Computed properties of Mo2AlIr (P-6m2)

Mo2AlIr was built from Mo2RuIr (P-6m2; itself made from Ru by substitution) by replacing Ru by Al.

How was it computed?
Structure relaxed by PBEsol in a DFT program. Relaxed separately: the machine-learned potential PET-MAD-S 1.6.

Computing times, on virtual CPUs of a shared Intel Xeon (Granite Rapids) server
Method | k-points | One run
PBEsol | 17×17×5 | 29 s on 1 CPU
PET-MAD-S 1.6 | n/a | under 1 s on 1 CPU
One run is the wall time to compute the 4-atom cell from scratch, at fixed geometry with those k-points, plus any analysis of its bands, orbitals and charges, which differs between methods.

The plasma energy is the unscreened one, from the bands' slopes on the Fermi surface, which was sampled on a fine grid of its own, and not on the k-mesh. It is not the plasmon's energy, which is shifted by transitions between bands. Among metals that have been measured, Drude fits to optical data mostly come within 10% of such values for simple and noble metals. They are up to about 40% lower for transition metals and their compounds, and lower still for strongly correlated ones. The mean over directions is a root mean square, and can be far from the value in any one direction: here the values in the basal plane and along c differ by a factor of up to 1.6. Spin-orbit coupling can matter with Ir: in tests on metals with 5d elements, it lowered the plasma energy by 5% typically and 17% at most. The resistivity is only the part that phonons cause in a perfect, ordered crystal, by the Boltzmann equation with harmonic phonons and no thermal expansion. In tests, half of 39 compounds measured 1.2 to 2 times PBEsol's, in part from their defects. A third measured more, carbides often several times as much, and a few somewhat less. Spin-orbit coupling is left out, and can matter with Ir: in tests with Ta, W, Re, Ir and Pt, leaving it out put the resistivity 4 to 36% low. The mean over directions is the inverse of the mean conductivity, and is near a polycrystal's value.

Where are the atoms?
The crystal is hexagonal (P-6m2). Its primitive cell in JSON:
{"lattice_angstrom": [[2.7879, 0.0, 0.0], [-1.394, 2.4144, 0.0], [0.0, 0.0, 8.8]], "species": ["Mo", "Mo", "Al", "Ir"], "fractional": [[0.3333, 0.6667, 0.2468], [0.3333, 0.6667, 0.7532], [0.0, 0.0, 0.5], [0.0, 0.0, 0.0]]}

What does the calculation predict?
Method | Formation energy (eV/atom) | Volume per atom (Å³) | Resistivity from phonons at 300 K (mean over directions), in μΩ cm | Drude plasma energy (mean over directions), in eV
PBEsol | −0.154 | 14.81 | 25.0 | 4.97
PET-MAD-S 1.6 | −0.145 | 14.92 | n/a | n/a

It has no band gap in PBEsol, and the states at the Fermi level are mainly Mo d.

What is known of its stability?
At 0 K, PBEsol finds no imaginary vibration in a supercell of 128 atoms.